Cubic Ba2SrCa from first principles

The starting structure is a calculated one from the Open Quantum Materials Database.

How was it computed?
r2SCAN: meta-GGA DFT (our DFT code), gave the structure
HSE06: hybrid DFT (our DFT code), at the r2SCAN geometry
PBEsol: plane-wave DFT (our DFT code), relaxed for itself
PET-MAD-S 1.6: machine-learned potential, relaxed for itself

Computing times, on virtual CPUs of a shared AMD EPYC server
Method | k-points | One run
r2SCAN (our DFT code) | 7×7×7 | 32 s on 1 CPU
r2SCAN (VASP) | 7×7×7 | not given
PBEsol (our DFT code) | 7×7×7 | 24 s on 1 CPU
r2SCAN+SOC (our DFT code) | 7×7×7 | 50 s on 1 CPU
OFR2 (VASP) | 7×7×7 | not given
r2SCAN-L (VASP) | 7×7×7 | not given
HSE06 (our DFT code) | 7×7×7 | 45 s on 6 CPUs
PET-MAD-S 1.6 | n/a | under 1 s on 1 CPU
One run is the wall time to compute the 4-atom cell from scratch, at fixed geometry with those k-points, plus any analysis of its bands, orbitals and charges, which differs between methods.

The Fermi velocity is from interpolated bands, which at times puts it 10 to 20% too low. HSE06 tends to make a metal's bands too wide and its moments too large, so a GGA is often nearer to measurement. The density of states is a broadened average over interpolated bands, and can be 20% or more from the value at the Fermi level itself.

Where are the atoms?
data_Ba2SrCa
_symmetry_space_group_name_H-M 'F-43m'
_symmetry_Int_Tables_number 216
_cell_length_a 9.651
_cell_length_b 9.651
_cell_length_c 9.651
_cell_angle_alpha 90
_cell_angle_beta 90
_cell_angle_gamma 90
loop_
_atom_site_label
_atom_site_fract_x
_atom_site_fract_y
_atom_site_fract_z
Ca1 0.25 0.25 0.75
Sr1 0 0 0.5
Ba1 0 0 0
Ba2 0.25 0.25 0.25

What does the calculation predict?
Property | r2SCAN | HSE06 | PBEsol | PET-MAD-S 1.6
Formation energy (eV/atom) | 0.011 | n/a | 0.017 | 0.008
Volume per atom (Å³) | 56.17 | n/a | 51.34 | 55.44
Bulk modulus (GPa) | n/a | n/a | 11 | 11
Density of states at E_F (states/eV per atom) | 1.37 | 1.16 | 1.56 | n/a
Shear modulus (GPa) | n/a | n/a | 7 | 5
Highest phonon at Γ (cm⁻¹) | n/a | n/a | 113 | 111
Mean Fermi velocity (10⁵ m/s) | 2.1 | 2.3 | 2.1 | n/a

It has no band gap in r2SCAN. It has none in HSE06 either. With 9×9×9 k-points in place of 7×7×7, r2SCAN gives a mean Fermi velocity of 2.4 × 10⁵ m/s.

What is known of its stability?
At 0 K, PBEsol finds no imaginary vibration at the zone centre.